Relaxed structures: PtNiAl2

Films of PtNiAl2 with (100) faces were cut to different thicknesses. Each has the bulk's composition, and bare surfaces. Indices refer to the conventional cell of the ordered crystal (I4/mmm). On the cubic axes of the simpler crystal in which Ni and Pt aren't told apart, (100) is of the type {110}. The in-plane lattice was held at the bulk's, and all atoms relaxed.

PtNiAl2 (I4/mmm), relaxed in PBEsol:
{"group": "I4/mmm", "cell": {"a": 4.143, "c": 12.272}, "sites": [["Al", "4c", 0, 0.5, 0], ["Al", "4d", 0, 0.5, 0.25], ["Ni", "4e", 0, 0, 0.1161], ["Pt", "4e", 0, 0, 0.3694]]}

The (100) surface of PtNiAl2 (I4/mmm), 4.1 Å film, relaxed in r2SCAN:
16
Lattice="12.3314 0 0 0 4.1423 0 0 0 15.0716" pbc="T T F"
Al 0 0 6.465
Al 3.147 0 6.462
Al 9.185 0 6.462
Pt 1.663 2.071 6.501
Pt 10.668 2.071 6.501
Al 6.166 0 6.577
Ni 4.708 2.071 6.656
Ni 7.624 2.071 6.656
Ni 1.458 0 8.416
Ni 10.873 0 8.416
Al 0 2.071 8.495
Pt 4.503 0 8.57
Pt 7.829 0 8.57
Al 3.019 2.071 8.609
Al 6.166 2.071 8.607
Al 9.312 2.071 8.609

The (100) surface of PtNiAl2 (I4/mmm), 4.1 Å film, relaxed in PBEsol:
16
Lattice="12.272 0 0 0 4.1432 0 0 0 15.0716" pbc="T T F"
Al 0 0 6.443
Al 3.131 0 6.448
Al 9.141 0 6.448
Pt 1.639 2.072 6.509
Pt 10.633 2.072 6.509
Al 6.136 0 6.554
Ni 4.671 2.072 6.667
Ni 7.601 2.072 6.667
Ni 1.465 0 8.405
Ni 10.807 0 8.405
Al 0 2.072 8.517
Pt 4.497 0 8.563
Pt 7.775 0 8.563
Al 3.005 2.072 8.624
Al 6.136 2.072 8.629
Al 9.267 2.072 8.624

The (100) surface of PtNiAl2 (I4/mmm), 6.2 Å film, relaxed in r2SCAN:
24
Lattice="12.3314 0 0 0 4.1423 0 0 0 17.1432" pbc="T T F"
Al 3.124 0 6.411
Al 6.166 0 6.391
Al 9.207 0 6.411
Al 0 0 6.517
Pt 1.627 2.071 6.613
Pt 10.704 2.071 6.613
Ni 4.7 2.071 6.659
Ni 7.632 2.071 6.659
Ni 1.53 0 8.572
Pt 4.603 0 8.572
Pt 7.728 0 8.572
Ni 10.801 0 8.572
Al 0 2.071 8.572
Al 3.109 2.071 8.572
Al 6.166 2.071 8.572
Al 9.223 2.071 8.572
Pt 1.627 2.071 10.53
Ni 4.7 2.071 10.484
Ni 7.632 2.071 10.484
Pt 10.704 2.071 10.53
Al 0 0 10.626
Al 3.124 0 10.732
Al 9.207 0 10.732
Al 6.166 0 10.752

The (100) surface of PtNiAl2 (I4/mmm), 6.2 Å film, relaxed in PBEsol:
24
Lattice="12.272 0 0 0 4.1432 0 0 0 17.1432" pbc="T T F"
Al 3.106 0 6.408
Al 6.136 0 6.391
Al 9.166 0 6.408
Al 0 0 6.496
Pt 1.606 2.072 6.608
Pt 10.666 2.072 6.608
Ni 4.663 2.072 6.666
Ni 7.609 2.072 6.666
Ni 1.52 0 8.572
Pt 4.581 0 8.572
Pt 7.691 0 8.572
Ni 10.752 0 8.572
Al 0 2.072 8.572
Al 3.084 2.072 8.572
Al 6.136 2.072 8.572
Al 9.188 2.072 8.572
Pt 1.606 2.072 10.535
Ni 4.663 2.072 10.478
Ni 7.609 2.072 10.478
Pt 10.666 2.072 10.535
Al 0 0 10.647
Al 3.106 0 10.736
Al 9.166 0 10.736
Al 6.136 0 10.752

The (100) surface of PtNiAl2 (I4/mmm), 8.3 Å film, relaxed in r2SCAN:
32
Lattice="12.3314 0 0 0 4.1423 0 0 0 19.2148" pbc="T T F"
Al 3.146 0 6.429
Al 6.166 0 6.441
Al 9.185 0 6.429
Al 0 0 6.492
Pt 1.646 2.071 6.582
Pt 10.685 2.071 6.582
Ni 4.711 2.071 6.708
Ni 7.621 2.071 6.708
Al 0 2.071 8.482
Al 3.094 2.071 8.55
Al 9.237 2.071 8.55
Ni 1.501 0 8.618
Ni 10.83 0 8.618
Al 6.166 2.071 8.613
Pt 4.593 0 8.652
Pt 7.739 0 8.652
Al 0 0 10.601
Pt 1.573 2.071 10.563
Ni 4.664 2.071 10.597
Ni 7.667 2.071 10.597
Pt 10.758 2.071 10.563
Al 3.071 0 10.665
Al 6.166 0 10.733
Al 9.26 0 10.665
Ni 1.455 0 12.507
Ni 10.876 0 12.507
Pt 4.519 0 12.633
Pt 7.812 0 12.633
Al 6.166 2.071 12.723
Al 0 2.071 12.774
Al 3.02 2.071 12.786
Al 9.312 2.071 12.786

The (100) surface of PtNiAl2 (I4/mmm), 8.3 Å film, relaxed in PBEsol:
32
Lattice="12.272 0 0 0 4.1432 0 0 0 19.2148" pbc="T T F"
Al 3.127 0 6.422
Al 6.136 0 6.43
Al 9.145 0 6.422
Al 0 0 6.478
Pt 1.625 2.072 6.581
Pt 10.647 2.072 6.581
Ni 4.679 2.072 6.709
Ni 7.593 2.072 6.709
Al 0 2.072 8.492
Ni 1.501 0 8.618
Pt 4.574 0 8.643
Pt 7.698 0 8.643
Ni 10.771 0 8.618
Al 3.075 2.072 8.553
Al 6.136 2.072 8.614
Al 9.197 2.072 8.553
Al 0 0 10.601
Pt 1.562 2.072 10.571
Ni 4.635 2.072 10.596
Ni 7.637 2.072 10.596
Pt 10.71 2.072 10.571
Al 3.061 0 10.662
Al 6.136 0 10.723
Al 9.211 0 10.662
Ni 1.457 0 12.506
Ni 10.815 0 12.506
Pt 4.511 0 12.634
Pt 7.761 0 12.634
Al 6.136 2.072 12.737
Al 0 2.072 12.785
Al 3.009 2.072 12.793
Al 9.263 2.072 12.793

The (100) surface of PtNiAl2 (I4/mmm), 10.4 Å film, relaxed in r2SCAN:
40
Lattice="12.3314 0 0 0 4.1423 0 0 0 21.2865" pbc="T T F"
Al 3.138 0 6.406
Al 6.166 0 6.425
Al 9.193 0 6.406
Al 0 0 6.515
Pt 1.654 2.071 6.577
Pt 10.678 2.071 6.577
Ni 4.709 2.071 6.688
Ni 7.623 2.071 6.688
Al 0 2.071 8.5
Ni 1.457 0 8.648
Pt 4.559 0 8.625
Pt 7.772 0 8.625
Ni 10.874 0 8.648
Al 3.071 2.071 8.564
Al 6.166 2.071 8.594
Al 9.26 2.071 8.564
Al 0 0 10.643
Al 3.066 0 10.643
Al 6.166 0 10.643
Al 9.265 0 10.643
Pt 1.577 2.071 10.643
Ni 4.702 2.071 10.643
Ni 7.629 2.071 10.643
Pt 10.754 2.071 10.643
Ni 1.457 0 12.638
Ni 10.874 0 12.638
Pt 4.559 0 12.661
Pt 7.772 0 12.661
Al 3.071 2.071 12.723
Al 6.166 2.071 12.693
Al 9.26 2.071 12.723
Al 0 2.071 12.787
Ni 4.709 2.071 14.599
Ni 7.623 2.071 14.599
Pt 1.654 2.071 14.709
Pt 10.678 2.071 14.709
Al 0 0 14.772
Al 3.138 0 14.88
Al 6.166 0 14.862
Al 9.193 0 14.88

The (100) surface of PtNiAl2 (I4/mmm), 10.4 Å film, relaxed in PBEsol:
40
Lattice="12.272 0 0 0 4.1432 0 0 0 21.2865" pbc="T T F"
Al 3.121 0 6.399
Al 6.136 0 6.412
Al 9.151 0 6.399
Al 0 0 6.5
Pt 1.631 2.072 6.577
Pt 10.641 2.072 6.577
Ni 4.676 2.072 6.687
Ni 7.596 2.072 6.687
Al 0 2.072 8.509
Ni 1.461 0 8.647
Pt 4.544 0 8.617
Pt 7.728 0 8.617
Ni 10.811 0 8.647
Al 3.056 2.072 8.564
Al 6.136 2.072 8.594
Al 9.216 2.072 8.564
Al 0 0 10.643
Al 3.059 0 10.643
Al 6.136 0 10.643
Al 9.213 0 10.643
Pt 1.568 2.072 10.643
Ni 4.672 2.072 10.643
Ni 7.6 2.072 10.643
Pt 10.704 2.072 10.643
Ni 1.461 0 12.639
Ni 10.811 0 12.639
Pt 4.544 0 12.67
Pt 7.728 0 12.67
Al 3.056 2.072 12.722
Al 6.136 2.072 12.693
Al 9.216 2.072 12.722
Al 0 2.072 12.778
Ni 4.676 2.072 14.6
Ni 7.596 2.072 14.6
Pt 1.631 2.072 14.71
Pt 10.641 2.072 14.71
Al 0 0 14.787
Al 3.121 0 14.887
Al 6.136 0 14.875
Al 9.151 0 14.887
